Relaxed structures: HfTi3VN5

In HfTi3VN5, one V atom in 4 was replaced by Mn or Fe. All runs used one cell of 40 atoms, in which the atoms and the lattice relaxed.

HfTi3VN5 (R3m), relaxed in r2SCAN (doubtful: a missing or small moment may come from starting with too little spin, or none):
{"group": "R3m", "cell": {"a": 3.034, "c": 36.729}, "sites": [["Hf", "3a", 0, 0, 0.0014], ["N", "3a", 0, 0, 0.1007], ["N", "3a", 0, 0, 0.2984], ["N", "3a", 0, 0, 0.499], ["N", "3a", 0, 0, 0.7037], ["N", "3a", 0, 0, 0.8984], ["Ti", "3a", 0, 0, 0.1994], ["Ti", "3a", 0, 0, 0.5974], ["Ti", "3a", 0, 0, 0.7989], ["V", "3a", 0, 0, 0.4027]]}

HfTi3VN5 (R3m), relaxed in PBEsol:
{"group": "R3m", "cell": {"a": 3.011, "c": 36.533}, "sites": [["Hf", "3a", 0, 0, 0.0013], ["N", "3a", 0, 0, 0.1005], ["N", "3a", 0, 0, 0.2979], ["N", "3a", 0, 0, 0.499], ["N", "3a", 0, 0, 0.7044], ["N", "3a", 0, 0, 0.8983], ["Ti", "3a", 0, 0, 0.1992], ["Ti", "3a", 0, 0, 0.5975], ["Ti", "3a", 0, 0, 0.7991], ["V", "3a", 0, 0, 0.4027]]}

HfTi3VN5 (R3m), relaxed in r2SCAN+rVV10 (doubtful: a missing or small moment may come from starting with too little spin, or none):
{"group": "R3m", "cell": {"a": 3.028, "c": 36.663}, "sites": [["Hf", "3a", 0, 0, 0.0014], ["N", "3a", 0, 0, 0.1007], ["N", "3a", 0, 0, 0.2983], ["N", "3a", 0, 0, 0.499], ["N", "3a", 0, 0, 0.7038], ["N", "3a", 0, 0, 0.8984], ["Ti", "3a", 0, 0, 0.1994], ["Ti", "3a", 0, 0, 0.5974], ["Ti", "3a", 0, 0, 0.7989], ["V", "3a", 0, 0, 0.4027]]}

Mn substituting for V in HfTi3VN5 (R3m), 1 in 4, spin-polarized, relaxed in r2SCAN (doubtful: the cells may be in different spin or electronic states, so their differences needn't come from the stated change):
{"group": "R3m", "cell": {"a": 6.112, "c": 36.85}, "sites": [["Hf", "3a", 0, 0, 0.9998], ["Hf", "9b", 0.1668, 0.3336, 0.3325], ["Mn", "3a", 0, 0, 0.5966], ["N", "3a", 0, 0, 0.1016], ["N", "3a", 0, 0, 0.2973], ["N", "3a", 0, 0, 0.5004], ["N", "3a", 0, 0, 0.702], ["N", "3a", 0, 0, 0.8989], ["N", "9b", 0.0002, 0.5001, 0.1016], ["N", "9b", 0.0007, 0.5004, 0.5002], ["N", "9b", 0.005, 0.5025, 0.8979], ["N", "9b", 0.1673, 0.3347, 0.0355], ["N", "9b", 0.169, 0.3379, 0.6319], ["Ti", "3a", 0, 0, 0.2003], ["Ti", "3a", 0, 0, 0.4028], ["Ti", "3a", 0, 0, 0.8004], ["Ti", "9b", 0.0002, 0.5001, 0.8005], ["Ti", "9b", 0.0006, 0.5003, 0.4028], ["Ti", "9b", 0.1671, 0.3342, 0.5333], ["V", "9b", 0.1667, 0.3334, 0.9303]]}

Mn substituting for V in HfTi3VN5 (R3m), 1 in 4, spin-polarized, relaxed in PBEsol:
{"group": "R3m", "cell": {"a": 6.035, "c": 36.41}, "sites": [["Hf", "3a", 0, 0, 0.002], ["Hf", "9b", 0.0005, 0.5002, 0.0012], ["Mn", "3a", 0, 0, 0.404], ["N", "3a", 0, 0, 0.0992], ["N", "3a", 0, 0, 0.2981], ["N", "3a", 0, 0, 0.4991], ["N", "3a", 0, 0, 0.7029], ["N", "3a", 0, 0, 0.8983], ["N", "9b", 0.0062, 0.5031, 0.1], ["N", "9b", 0.1669, 0.3338, 0.2316], ["N", "9b", 0.167, 0.334, 0.0379], ["N", "9b", 0.167, 0.3341, 0.8321], ["N", "9b", 0.1673, 0.3346, 0.6314], ["Ti", "3a", 0, 0, 0.199], ["Ti", "3a", 0, 0, 0.5978], ["Ti", "3a", 0, 0, 0.7999], ["Ti", "9b", 0.0002, 0.5001, 0.799], ["Ti", "9b", 0.0016, 0.5008, 0.5975], ["Ti", "9b", 0.1672, 0.3344, 0.5326], ["V", "9b", 0.0256, 0.5128, 0.4034]]}

Mn substituting for V in HfTi3VN5 (R3m), 1 in 4, spin-polarized, relaxed in r2SCAN+rVV10 (doubtful: the cells may be in different spin or electronic states, so their differences needn't come from the stated change):
{"group": "R3m", "cell": {"a": 6.097, "c": 36.774}, "sites": [["Hf", "3a", 0, 0, 0.0002], ["Hf", "9b", 0.0003, 0.5001, 0.0008], ["Mn", "3a", 0, 0, 0.4033], ["N", "3a", 0, 0, 0.1011], ["N", "3a", 0, 0, 0.298], ["N", "3a", 0, 0, 0.4995], ["N", "3a", 0, 0, 0.7029], ["N", "3a", 0, 0, 0.8984], ["N", "9b", 0.0012, 0.5006, 0.2978], ["N", "9b", 0.0043, 0.5022, 0.7017], ["N", "9b", 0.1667, 0.3335, 0.2317], ["N", "9b", 0.167, 0.334, 0.8331], ["N", "9b", 0.169, 0.3381, 0.4353], ["Ti", "3a", 0, 0, 0.1995], ["Ti", "3a", 0, 0, 0.5973], ["Ti", "3a", 0, 0, 0.7997], ["Ti", "9b", 0.0007, 0.5003, 0.7999], ["Ti", "9b", 0.1668, 0.3336, 0.5328], ["Ti", "9b", 0.1669, 0.3338, 0.9307], ["V", "9b", 0.0001, 0.5001, 0.403]]}

Fe substituting for V in HfTi3VN5 (R3m), 1 in 4, spin-polarized, relaxed in r2SCAN (doubtful: the cells may be in different spin or electronic states, so their differences needn't come from the stated change):
{"group": "R3m", "cell": {"a": 6.11, "c": 36.743}, "sites": [["Fe", "3a", 0, 0, 0.4043], ["Hf", "3a", 0, 0, 0.0005], ["Hf", "9b", 0.001, 0.5005, 0.0012], ["N", "3a", 0, 0, 0.101], ["N", "3a", 0, 0, 0.2982], ["N", "3a", 0, 0, 0.4994], ["N", "3a", 0, 0, 0.7029], ["N", "3a", 0, 0, 0.8984], ["N", "9b", 0.0002, 0.5001, 0.8984], ["N", "9b", 0.0012, 0.5006, 0.2981], ["N", "9b", 0.004, 0.502, 0.7018], ["N", "9b", 0.167, 0.3341, 0.8329], ["N", "9b", 0.1697, 0.3394, 0.4353], ["Ti", "3a", 0, 0, 0.1997], ["Ti", "3a", 0, 0, 0.5971], ["Ti", "3a", 0, 0, 0.7991], ["Ti", "9b", 0.0003, 0.5001, 0.1996], ["Ti", "9b", 0.1669, 0.3338, 0.9305], ["Ti", "9b", 0.1677, 0.3355, 0.1326], ["V", "9b", 0.167, 0.334, 0.7361]]}

Fe substituting for V in HfTi3VN5 (R3m), 1 in 4, spin-polarized, relaxed in PBEsol:
{"group": "R3m", "cell": {"a": 6.04, "c": 36.469}, "sites": [["Fe", "3a", 0, 0, 0.5978], ["Hf", "3a", 0, 0, 0.9988], ["Hf", "9b", 0.1673, 0.3346, 0.332], ["N", "3a", 0, 0, 0.1016], ["N", "3a", 0, 0, 0.2972], ["N", "3a", 0, 0, 0.501], ["N", "3a", 0, 0, 0.7019], ["N", "3a", 0, 0, 0.9007], ["N", "9b", 0.0003, 0.5002, 0.1017], ["N", "9b", 0.0026, 0.5013, 0.5009], ["N", "9b", 0.0029, 0.5014, 0.899], ["N", "9b", 0.167, 0.3339, 0.0354], ["N", "9b", 0.1699, 0.3399, 0.6295], ["Ti", "3a", 0, 0, 0.1993], ["Ti", "3a", 0, 0, 0.4023], ["Ti", "3a", 0, 0, 0.8009], ["Ti", "9b", 0.0012, 0.5006, 0.8007], ["Ti", "9b", 0.0015, 0.5008, 0.2011], ["Ti", "9b", 0.1672, 0.3343, 0.7359], ["V", "9b", 0.1794, 0.3589, 0.9301]]}

Fe substituting for V in HfTi3VN5 (R3m), 1 in 4, spin-polarized, relaxed in r2SCAN+rVV10 (doubtful: the cells may be in different spin or electronic states, so their differences needn't come from the stated change):
{"group": "R3m", "cell": {"a": 6.095, "c": 36.669}, "sites": [["Fe", "3a", 0, 0, 0.9042], ["Hf", "3a", 0, 0, 0.5006], ["Hf", "9b", 0.001, 0.5005, 0.5012], ["N", "3a", 0, 0, 0.2031], ["N", "3a", 0, 0, 0.3984], ["N", "3a", 0, 0, 0.6009], ["N", "3a", 0, 0, 0.7982], ["N", "3a", 0, 0, 0.9993], ["N", "9b", 0.0001, 0.5001, 0.3984], ["N", "9b", 0.0012, 0.5006, 0.7981], ["N", "9b", 0.0038, 0.5019, 0.202], ["N", "9b", 0.167, 0.3341, 0.3329], ["N", "9b", 0.1697, 0.3393, 0.9352], ["Ti", "3a", 0, 0, 0.0972], ["Ti", "3a", 0, 0, 0.2992], ["Ti", "3a", 0, 0, 0.6996], ["Ti", "9b", 0.0003, 0.5001, 0.6995], ["Ti", "9b", 0.1669, 0.3338, 0.4306], ["Ti", "9b", 0.1677, 0.3354, 0.6325], ["V", "9b", 0.167, 0.3339, 0.2361]]}
